Trigonal Mo3MnAl2C2 from first principles

Mo3MnAl2C2 was modelled from Mo3MnGa2C2 (P3m1) by replacing Ga by Al.

The geometry is from r2SCAN (VASP, 520 eV cutoff) under symmetry constraints. Values from PBEsol (VASP) and the machine-learned potential PET-OMat-S follow a separate relaxation.

Computing times, on virtual CPUs of a shared Intel Xeon server
Method | k-points | One run
r2SCAN (VASP) | 15×15×3 | not given
r2SCAN (GPAW) | 15×15×3 | 9.7 min on 8 CPUs
PBEsol (VASP) | 15×15×3 | not given
RPA@PBEsol (VASP) | n/a | not given
PET-OMat-S | n/a | under 1 s on 1 CPU
PBEsol+DMFT (w2dynamics) | 16×16×4 | not given
One run is the wall time to compute the 8-atom cell from scratch, at fixed geometry with those k-points, plus any analysis of its bands, orbitals and charges, which differs between methods. The RPA's time for a cell covers about twenty starts of its program, on the primitive cell and several k-meshes, which count as one run. DMFT's k-points and times are for primitive cells, which can have fewer atoms, and one run covers its bands and all the iterations of its loop.

r2SCAN tends to overstate a metal's moments. The formation energy's elemental references include diamond-cubic C and antiferromagnetic fcc Mn. The spins were started parallel, and another order may lie lower.

{"space_group": "P3m1 (No. 156)", "abc_angstrom": [2.986, 2.986, 13.24], "angles": [90, 90, 120], "sites": [["C", "1c", 0.6667, 0.3333, 0.4216], ["C", "1c", 0.6667, 0.3333, 0.9083], ["Mn", "1b", 0.3333, 0.6667, 0.8317], ["Al", "1a", 0, 0, 0.675], ["Al", "1b", 0.3333, 0.6667, 0.166], ["Mo", "1a", 0, 0, 0.0011], ["Mo", "1a", 0, 0, 0.3294], ["Mo", "1b", 0.3333, 0.6667, 0.5139]]}

At 0 K, PET-OMat-S finds no imaginary vibration in a supercell of 32 atoms. The RPA's numerical error is about 5 meV per atom in a crystal with a clear gap and 15 in one without (40 in a magnetic metal), or at times three times that, so it doesn't resolve smaller differences. Its formation energies count from magnetic elements whose own energies can be 0.1 to 0.2 eV per atom off. In RPA@PBEsol (VASP), at the r2SCAN geometry and so with some strain energy, this crystal's formation energy from the elements is −0.186 eV/atom.

Formation energy (eV/atom): r2SCAN gives −0.206, PBEsol gives −0.224, PET-OMat-S gives −0.204
Spin moment per atom (μB): r2SCAN gives 0.27, PBEsol gives 0.21
Volume per atom (Å³): r2SCAN gives 12.78, PBEsol gives 12.49, PET-OMat-S gives 12.80
Bulk modulus (GPa): PET-OMat-S gives 174

It has no band gap in r2SCAN, and the states at the Fermi level are mainly Mo d and Mn d. Dynamical mean-field theory (PBEsol+DMFT in w2dynamics; U = 6 eV and J = 0.76 eV on Mn d; U = 3.2 eV and J = 0.53 eV on Mo d) describes the paramagnet at 600 K. Such results depend on U and J. The paramagnet is a bad metal, in which d electrons of Mn scatter too strongly to form quasiparticles, so it has no mass enhancement. It has unscreened d moments of up to 1.8 μB.